Relaxed structures: BaHfSiO5

In BaHfSiO5, a fraction x of the Hf atoms was replaced by Zr. Every composition used one cell of 16 atoms with 2 of these sites, and the atoms and the lattice relaxed.

BaHfSiO5 (C2/c), relaxed in PBEsol (our DFT code):
{"group": "C2/c", "cell": {"a": 7.017, "b": 9.344, "c": 7.537, "beta": 114.12}, "sites": [["Ba", "4e", 0, 0.3337, 0.75], ["Hf", "4a", 0, 0, 0], ["O", "4e", 0, 0.0681, 0.75], ["O", "8f", 0.0855, 0.2097, 0.1183], ["O", "8f", 0.187, 0.4193, 0.3949], ["Si", "4e", 0, 0.3125, 0.25]]}

BaHfSiO5 (C2/c), relaxed in OFR2 (VASP):
{"group": "C2/c", "cell": {"a": 6.993, "b": 9.335, "c": 7.507, "beta": 113.98}, "sites": [["Ba", "4e", 0, 0.3341, 0.75], ["Hf", "4a", 0, 0, 0], ["O", "4e", 0, 0.0678, 0.75], ["O", "8f", 0.0862, 0.2089, 0.1178], ["O", "8f", 0.1876, 0.4189, 0.3966], ["Si", "4e", 0, 0.3121, 0.25]]}

BaHfSiO5 (C2/c), relaxed in HSE06 (our DFT code):
{"group": "C2/c", "cell": {"a": 7.056, "b": 9.365, "c": 7.563, "beta": 114.25}, "sites": [["Ba", "4e", 0, 0.3337, 0.75], ["Hf", "4a", 0, 0, 0], ["O", "4e", 0, 0.067, 0.75], ["O", "8f", 0.0834, 0.2099, 0.1189], ["O", "8f", 0.1864, 0.4186, 0.392], ["Si", "4e", 0, 0.3124, 0.25]]}

BaHfSiO5 (C2/c), relaxed in vdW-DF (SIESTA):
{"group": "C2/c", "cell": {"a": 7.121, "b": 9.548, "c": 7.625, "beta": 113.66}, "sites": [["Ba", "4e", 0, 0.3347, 0.75], ["Hf", "4a", 0, 0, 0], ["O", "4e", 0, 0.066, 0.75], ["O", "8f", 0.0854, 0.209, 0.1173], ["O", "8f", 0.1863, 0.4177, 0.3962], ["Si", "4e", 0, 0.3117, 0.25]]}

Ba2HfZrSi2O10 (P-1), relaxed in r2SCAN (our DFT code):
{"group": "P-1", "cell": {"a": 5.744, "b": 5.88, "c": 7.489, "alpha": 108.7, "beta": 100.47, "gamma": 106.12}, "sites": [["Ba", "2i", 0.3475, 0.675, 0.6994], ["Hf", "1a", 0, 0, 0], ["O", "2i", 0.0087, 0.1408, 0.2877], ["O", "2i", 0.1105, 0.6965, 0.3426], ["O", "2i", 0.2532, 0.3755, 0.0719], ["O", "2i", 0.289, 0.8544, 0.0796], ["O", "2i", 0.4037, 0.2138, 0.6374], ["Si", "2i", 0.3076, 0.6751, 0.2084], ["Zr", "1b", 0, 0, 0.5]]}

Ba2HfZrSi2O10 (P-1), relaxed in OFR2 (VASP):
{"group": "P-1", "cell": {"a": 5.664, "b": 5.896, "c": 7.442, "alpha": 109.06, "beta": 99.92, "gamma": 106.34}, "sites": [["Ba", "2i", 0.3462, 0.6725, 0.196], ["Hf", "1a", 0, 0, 0], ["O", "2i", 0.0148, 0.1472, 0.7923], ["O", "2i", 0.1071, 0.6985, 0.8423], ["O", "2i", 0.2571, 0.3756, 0.5691], ["O", "2i", 0.296, 0.8557, 0.5771], ["O", "2i", 0.398, 0.2116, 0.1341], ["Si", "2i", 0.3105, 0.6766, 0.7072], ["Zr", "1b", 0, 0, 0.5]]}

Ba2HfZrSi2O10 (P-1), relaxed in HSE06 (our DFT code):
{"group": "P-1", "cell": {"a": 5.857, "b": 5.886, "c": 7.566, "alpha": 104.05, "beta": 104.37, "gamma": 106.08}, "sites": [["Ba", "2i", 0.3319, 0.6641, 0.2537], ["Hf", "1a", 0, 0, 0], ["O", "2i", 0.0707, 0.9362, 0.2519], ["O", "2i", 0.1281, 0.7085, 0.8836], ["O", "2i", 0.2319, 0.3982, 0.6102], ["O", "2i", 0.2962, 0.8749, 0.6217], ["O", "2i", 0.3932, 0.2336, 0.1059], ["Si", "2i", 0.3141, 0.6891, 0.7526], ["Zr", "1b", 0, 0, 0.5]]}

Ba2HfZrSi2O10 (P-1), relaxed in vdW-DF (SIESTA):
{"group": "P-1", "cell": {"a": 5.867, "b": 5.968, "c": 7.593, "alpha": 107.94, "beta": 100.66, "gamma": 106.35}, "sites": [["Ba", "2i", 0.3485, 0.6769, 0.7041], ["Hf", "1a", 0, 0, 0], ["O", "2i", 0.0016, 0.132, 0.283], ["O", "2i", 0.1097, 0.6962, 0.3476], ["O", "2i", 0.2507, 0.3765, 0.074], ["O", "2i", 0.2894, 0.8575, 0.0827], ["O", "2i", 0.4047, 0.2167, 0.6324], ["Si", "2i", 0.3063, 0.6753, 0.2126], ["Zr", "1b", 0, 0, 0.5]]}

BaZrSiO5 (C2/c), relaxed in OFR2 (VASP):
{"group": "C2/c", "cell": {"a": 7.013, "b": 9.4, "c": 7.537, "beta": 113.64}, "sites": [["Ba", "4e", 0, 0.3349, 0.75], ["O", "4e", 0, 0.0698, 0.75], ["O", "8f", 0.0876, 0.2103, 0.1191], ["O", "8f", 0.1853, 0.4188, 0.3967], ["Si", "4e", 0, 0.3126, 0.25], ["Zr", "4a", 0, 0, 0]]}

BaZrSiO5 (C2/c), relaxed in vdW-DF (SIESTA):
{"group": "C2/c", "cell": {"a": 7.134, "b": 9.6, "c": 7.652, "beta": 113.36}, "sites": [["Ba", "4e", 0, 0.3354, 0.75], ["O", "4e", 0, 0.0672, 0.75], ["O", "8f", 0.0864, 0.21, 0.1183], ["O", "8f", 0.1845, 0.4176, 0.3962], ["Si", "4e", 0, 0.3121, 0.25], ["Zr", "4a", 0, 0, 0]]}
